Relaxed structures: SrCrFeP2

In SrCrFeP2, every Cr atom was replaced by V or Mo. Each began in the structure of SrCrFeP2, and the atoms and the lattice relaxed within its symmetry.

SrCrFeP2 (I-4m2), spin-polarized, relaxed in PBEsol (our DFT code):
{"group": "I-4m2", "cell": {"a": 3.788, "c": 11.536}, "sites": [["Cr", "2c", 0, 0.5, 0.25], ["Fe", "2d", 0, 0.5, 0.75], ["P", "4e", 0, 0, 0.3545], ["Sr", "2a", 0, 0, 0]]}

SrCrFeP2 (I-4m2), spin-polarized, relaxed in LDA (Quantum ESPRESSO) (doubtful: it relaxed to a cell whose proportions differ from the given one's by over 8%):
{"group": "I-4m2", "cell": {"a": 3.782, "c": 11.175}, "sites": [["Cr", "2c", 0, 0.5, 0.25], ["Fe", "2d", 0, 0.5, 0.75], ["P", "4e", 0, 0, 0.3536], ["Sr", "2a", 0, 0, 0]]}

SrCrFeP2 (I-4m2), spin-polarized, relaxed in MS-PBEl (VASP):
{"group": "I-4m2", "cell": {"a": 3.785, "c": 12.361}, "sites": [["Cr", "2c", 0, 0.5, 0.25], ["Fe", "2d", 0, 0.5, 0.75], ["P", "4e", 0, 0, 0.3562], ["Sr", "2a", 0, 0, 0]]}

SrCrFeP2 (I-4m2), spin-polarized, relaxed in TPSS (VASP):
{"group": "I-4m2", "cell": {"a": 3.77, "c": 12.129}, "sites": [["Cr", "2c", 0, 0.5, 0.25], ["Fe", "2d", 0, 0.5, 0.75], ["P", "4e", 0, 0, 0.3565], ["Sr", "2a", 0, 0, 0]]}

SrCrFeP2 (I-4m2), spin-polarized, relaxed in HSE06 (our DFT code) (doubtful):
{"group": "I-4m2", "cell": {"a": 3.804, "c": 12.543}, "sites": [["Cr", "2c", 0, 0.5, 0.25], ["Fe", "2d", 0, 0.5, 0.75], ["P", "4e", 0, 0, 0.3603], ["Sr", "2a", 0, 0, 0]]}

SrVFeP2 (I-4m2), spin-polarized, relaxed in PBEsol (our DFT code):
{"group": "I-4m2", "cell": {"a": 3.749, "c": 12.119}, "sites": [["Fe", "2d", 0, 0.5, 0.75], ["P", "4e", 0, 0, 0.36], ["Sr", "2a", 0, 0, 0], ["V", "2c", 0, 0.5, 0.25]]}

SrMoFeP2 (I-4m2), spin-polarized, relaxed in PBEsol (our DFT code):
{"group": "I-4m2", "cell": {"a": 3.862, "c": 11.963}, "sites": [["Fe", "2d", 0, 0.5, 0.75], ["Mo", "2c", 0, 0.5, 0.25], ["P", "4e", 0, 0, 0.3608], ["Sr", "2a", 0, 0, 0]]}

SrMoFeP2 (I-4m2), spin-polarized, relaxed in LDA (Quantum ESPRESSO) (doubtful: it relaxed to a cell whose proportions differ from the given one's by over 8%):
{"group": "I-4m2", "cell": {"a": 3.854, "c": 11.609}, "sites": [["Fe", "2d", 0, 0.5, 0.75], ["Mo", "2c", 0, 0.5, 0.25], ["P", "4e", 0, 0, 0.3606], ["Sr", "2a", 0, 0, 0]]}

SrMoFeP2 (I-4m2), spin-polarized, relaxed in MS-PBEl (VASP):
{"group": "I-4m2", "cell": {"a": 3.851, "c": 12.726}, "sites": [["Fe", "2d", 0, 0.5, 0.75], ["Mo", "2c", 0, 0.5, 0.25], ["P", "4e", 0, 0, 0.3609], ["Sr", "2a", 0, 0, 0]]}

SrMoFeP2 (I-4m2), spin-polarized, relaxed in TPSS (VASP):
{"group": "I-4m2", "cell": {"a": 3.842, "c": 12.546}, "sites": [["Fe", "2d", 0, 0.5, 0.75], ["Mo", "2c", 0, 0.5, 0.25], ["P", "4e", 0, 0, 0.3623], ["Sr", "2a", 0, 0, 0]]}

SrMoFeP2 (I-4m2), spin-polarized, relaxed in HSE06 (our DFT code):
{"group": "I-4m2", "cell": {"a": 3.862, "c": 12.58}, "sites": [["Fe", "2d", 0, 0.5, 0.75], ["Mo", "2c", 0, 0.5, 0.25], ["P", "4e", 0, 0, 0.3616], ["Sr", "2a", 0, 0, 0]]}
